Relaxed structures: Zn2SiO4

In Zn2SiO4, one Si atom in 4 was replaced by Mn, Cu or Au. All runs used one cell of 28 atoms, in which the atoms and the lattice relaxed.

Mn substituting for Si in Zn2SiO4 (I-42d), 1 in 4, spin-polarized, relaxed in r2SCAN (VASP):
{"group": "P-4", "cell": {"a": 7.054, "c": 6.486}, "sites": [["Mn", "1c", 0.5, 0.5, 0], ["O", "4h", 0.0159, 0.8081, 0.6407], ["O", "4h", 0.016, 0.695, 0.1119], ["O", "4h", 0.1938, 0.4849, 0.3891], ["O", "4h", 0.2843, 0.4882, 0.8571], ["Si", "1b", 0, 0, 0.5], ["Si", "2g", 0, 0.5, 0.2489], ["Zn", "4h", 0.1495, 0.2478, 0.8757], ["Zn", "4h", 0.2487, 0.6577, 0.6206]]}

Mn substituting for Si in Zn2SiO4 (I-42d), 1 in 4, spin-polarized, relaxed in PBEsol (VASP):
{"group": "P-4", "cell": {"a": 7.063, "c": 6.462}, "sites": [["Mn", "1c", 0.5, 0.5, 0], ["O", "4h", 0.0159, 0.6959, 0.1112], ["O", "4h", 0.0162, 0.807, 0.6414], ["O", "4h", 0.195, 0.4845, 0.39], ["O", "4h", 0.2848, 0.4878, 0.8585], ["Si", "1b", 0, 0, 0.5], ["Si", "2g", 0, 0.5, 0.2492], ["Zn", "4h", 0.1512, 0.2475, 0.8755], ["Zn", "4h", 0.2486, 0.6575, 0.6217]]}

Cu substituting for Si in Zn2SiO4 (I-42d), 1 in 4, spin-polarized, relaxed in r2SCAN (VASP):
{"group": "P-4", "cell": {"a": 7.037, "c": 6.536}, "sites": [["Cu", "1c", 0.5, 0.5, 0], ["O", "4h", 0.0153, 0.8081, 0.6403], ["O", "4h", 0.0159, 0.6946, 0.109], ["O", "4h", 0.193, 0.4856, 0.3872], ["O", "4h", 0.2826, 0.4881, 0.848], ["Si", "1b", 0, 0, 0.5], ["Si", "2g", 0, 0.5, 0.2466], ["Zn", "4h", 0.1509, 0.2486, 0.8746], ["Zn", "4h", 0.2495, 0.6579, 0.6173]]}

Cu substituting for Si in Zn2SiO4 (I-42d), 1 in 4, spin-polarized, relaxed in PBEsol (VASP):
{"group": "P-4", "cell": {"a": 7.044, "c": 6.528}, "sites": [["Cu", "1c", 0.5, 0.5, 0], ["O", "4h", 0.0169, 0.8073, 0.6411], ["O", "4h", 0.017, 0.6954, 0.1077], ["O", "4h", 0.194, 0.4845, 0.3876], ["O", "4h", 0.2823, 0.4864, 0.8472], ["Si", "1b", 0, 0, 0.5], ["Si", "2g", 0, 0.5, 0.2464], ["Zn", "4h", 0.1507, 0.2485, 0.8738], ["Zn", "4h", 0.2494, 0.6566, 0.6183]]}

Au substituting for Si in Zn2SiO4 (I-42d), 1 in 4, spin-polarized, relaxed in r2SCAN (VASP) (doubtful):
28
Lattice="0 0 6.706 -0.0188 -6.9904 0 7.0834 0.019 0" pbc="T T T"
Si 7.077 0.018 0.103
O 1.472 -3.478 0.4
O 5.58 -3.495 0.4
Zn 4.546 -5.125 0.731
Zn 2.506 -1.848 0.731
O 5.723 -6.745 1.045
O 1.329 -0.229 1.045
Au 7.068 -3.477 1.76
O 3.389 -4.824 2.316
O 3.664 -2.15 2.316
Zn 1.839 -6.025 2.496
Zn 5.213 -0.949 2.496
O 0.438 -4.853 3.18
O 6.615 -2.121 3.18
Si 3.526 -3.487 3.266
O 4.852 -6.843 4.104
O 2.2 -0.13 4.104
O 4.814 -3.706 4.243
O 2.239 -3.267 4.243
Zn 5.987 -5.26 4.321
Zn 1.066 -1.714 4.321
Si 3.536 0.008 5.042
Zn 1.707 -4.618 5.559
Zn 5.345 -2.356 5.559
O 0.094 -5.676 5.853
O 6.959 -1.297 5.853
O 3.36 -5.649 5.97
O 3.693 -1.325 5.97

Au substituting for Si in Zn2SiO4 (I-42d), 1 in 4, spin-polarized, relaxed in PBEsol (VASP):
28
Lattice="0 0 6.6966 -0.008 -6.9879 0 7.0871 0.008 0" pbc="T T T"
Si 7.081 0.007 0.099
O 1.469 -3.484 0.402
O 5.598 -3.498 0.402
Zn 4.564 -5.125 0.733
Zn 2.503 -1.857 0.733
O 5.733 -6.743 1.047
O 1.334 -0.239 1.047
Au 7.077 -3.487 1.76
O 3.392 -4.834 2.302
O 3.675 -2.148 2.302
Zn 1.842 -6.026 2.491
Zn 5.225 -0.956 2.491
O 0.469 -4.829 3.185
O 6.598 -2.153 3.185
Si 3.533 -3.491 3.258
O 4.873 -6.84 4.09
O 2.194 -0.142 4.09
O 4.82 -3.725 4.249
O 2.247 -3.257 4.249
Zn 6.008 -5.26 4.311
Zn 1.059 -1.722 4.311
Si 3.537 0.003 5.033
Zn 1.724 -4.616 5.551
Zn 5.343 -2.366 5.551
O 0.108 -5.666 5.835
O 6.959 -1.316 5.835
O 3.367 -5.646 5.968
O 3.699 -1.336 5.968
